Relaxed structures: KNaSn2Cl6

One point defect at a time was put into KNaSn2Cl6: Na-on-Sn antisite (3-fold site); K-on-Sn antisite (6-fold site); Sn interstitial. The perfect cell has 30 atoms. Its lattice was held, and the atoms relaxed.

KNaSn2Cl6 (R3), relaxed in vdW-DF3-opt2 (Quantum ESPRESSO):
{"group": "R3", "cell": {"a": 7.504, "c": 18.364}, "sites": [["Cl", "9b", 0.0148, 0.2969, 0.1201], ["Cl", "9b", 0.0772, 0.6986, 0.2892], ["K", "3a", 0, 0, 0.9943], ["Na", "3a", 0, 0, 0.5113], ["Sn", "3a", 0, 0, 0.2093], ["Sn", "3a", 0, 0, 0.7173]]}

A neutral Na-on-Sn antisite (3-fold site) in KNaSn2Cl6 (R3), 30-atom cell, spin-polarized, relaxed in PBEsol (our DFT code):
30
Lattice="-3.7336 6.4667 0 3.7336 6.4667 0 0 0 -18.6891" pbc="T T T"
Sn 0 8.622 -17.929
Cl -1.013 1.877 -16.406
Cl 2.615 4.651 -16.406
Cl -1.602 6.406 -16.406
Na 0 4.311 -15.33
Sn 0 0 -14.834
Cl 0.816 2.392 -13.25
Cl -2.07 4.565 -13.25
Cl 1.255 5.977 -13.25
K 0 8.622 -12.256
Sn 0 4.311 -11.589
Cl -1.27 2.488 -10.15
Cl 2.214 4.122 -10.15
Cl -0.943 6.323 -10.15
Na 0 0 -8.947
Sn 0 8.622 -8.399
Cl 1.585 6.976 -7.103
Cl -2.218 8.073 -7.103
Cl 0.633 10.818 -7.103
K 0 4.311 -6.47
Na 0 0 -5.128
Cl -1.023 2.412 -4.03
Cl 2.156 4.375 -4.03
Cl -1.133 6.147 -4.03
Na 0 8.622 -3.035
Sn 0 4.311 -2.485
Cl 0.837 6.779 -0.907
Cl -2.015 8.819 -0.907
Cl 1.178 10.269 -0.907
K 0 0 -0.077

A neutral K-on-Sn antisite (6-fold site) in KNaSn2Cl6 (R3), 30-atom cell, spin-polarized, relaxed in PBEsol (our DFT code):
30
Lattice="-3.7336 6.4667 0 3.7336 6.4667 0 0 0 -18.6891" pbc="T T T"
K 0 0 -18.58
Sn 0 8.622 -17.837
Cl -1.244 6.751 -16.492
Cl 2.242 8.481 -16.492
Cl -0.999 10.635 -16.492
Na 0 4.311 -15.382
K 0 0 -14.612
Cl 0.859 2.521 -13.323
Cl -1.979 4.462 -13.323
Cl 1.121 5.95 -13.323
K 0 8.622 -12.573
Sn 0 4.311 -11.622
Cl -1.177 6.84 -10.229
Cl 2.132 8.494 -10.229
Cl -0.955 10.533 -10.229
Na 0 0 -9.094
Sn 0 8.622 -8.65
Cl 1.707 6.697 -7.034
Cl -2.521 8.107 -7.034
Cl 0.814 11.063 -7.034
K 0 4.311 -6.273
Sn 0 0 -5.362
Cl -1.094 2.473 -3.919
Cl 2.138 4.283 -3.919
Cl -1.045 6.177 -3.919
Na 0 8.622 -2.889
Sn 0 4.311 -2.333
Cl 0.799 6.679 -0.835
Cl -2.083 8.902 -0.835
Cl 1.284 10.286 -0.835

A neutral Sn interstitial in KNaSn2Cl6 (R3), 30-atom cell, relaxed in PBEsol (our DFT code):
31
Lattice="-3.7336 6.4667 0 3.7336 6.4667 0 0 0 -18.6891" pbc="T T T"
K 0.135 12.669 -18.563
Sn 0.084 8.247 -17.635
Cl -1.311 6.315 -16.389
Cl 2.73 8.087 -16.28
Cl -0.904 10.789 -16.234
Na 0.135 4.093 -15.271
Sn 0.015 12.708 -14.588
Cl 1.374 5.832 -13.378
Cl -1.848 4.42 -13.258
Cl 0.882 2.264 -13.188
K 0.095 8.469 -12.618
Sn 0.1 4.076 -11.425
Cl 2.262 8.474 -10.488
Cl -0.78 10.594 -10.521
Cl -0.925 6.725 -10.028
Na -3.667 6.475 -9.296
Sn 0.056 8.778 -8.617
Cl 0.897 2.592 -8.112
Cl 1.89 6.883 -7.204
Cl 0.824 11.266 -7.073
K -0.036 4.64 -6.232
Sn -1.743 7.737 -6.146
Sn 3.354 6.396 -5.128
Cl -1.635 9.689 -4.449
Cl -1.349 2.437 -4.026
Cl -1.138 6.008 -3.659
Na 0.062 8.341 -2.639
Sn -0.053 3.991 -2.312
Cl 1.504 10.097 -0.85
Cl 0.916 6.434 -0.707
Cl -1.927 8.653 -0.679

A neutral Sn interstitial in KNaSn2Cl6 (R3), 30-atom cell, relaxed in vdW-DF3-opt2 (Quantum ESPRESSO):
31
Lattice="-3.752 6.4986 0 3.752 6.4986 0 0 0 -18.3644" pbc="T T T"
K -3.592 6.235 -18.255
Sn 0.098 8.271 -17.247
Cl -1.313 6.273 -16.082
Cl 2.791 8.145 -15.996
Cl -0.925 10.813 -15.942
Na 0.143 4.086 -15.035
Sn 0.006 12.752 -14.242
Cl 1.319 5.855 -13.134
Cl 0.913 2.273 -12.957
Cl -1.846 4.403 -13.019
K 0.087 8.515 -12.518
Sn 0.098 4.065 -11.138
Cl 2.254 8.379 -10.399
Cl -0.728 10.675 -10.405
Cl -0.983 6.77 -9.916
Na -3.68 6.489 -9.147
Sn 0.11 8.821 -8.501
Cl 0.822 2.652 -8.027
Cl 1.873 6.851 -7.082
Cl 0.842 11.313 -6.952
K -0.059 4.676 -6.095
Sn -1.784 7.808 -6.082
Sn 3.364 6.482 -4.96
Cl -1.615 9.78 -4.376
Cl -1.4 2.524 -4.026
Cl -1.16 6.094 -3.539
Na 0.078 8.424 -2.588
Sn -0.036 4.04 -2.224
Cl 1.515 10.155 -0.771
Cl 0.985 6.471 -0.707
Cl -1.932 8.698 -0.644
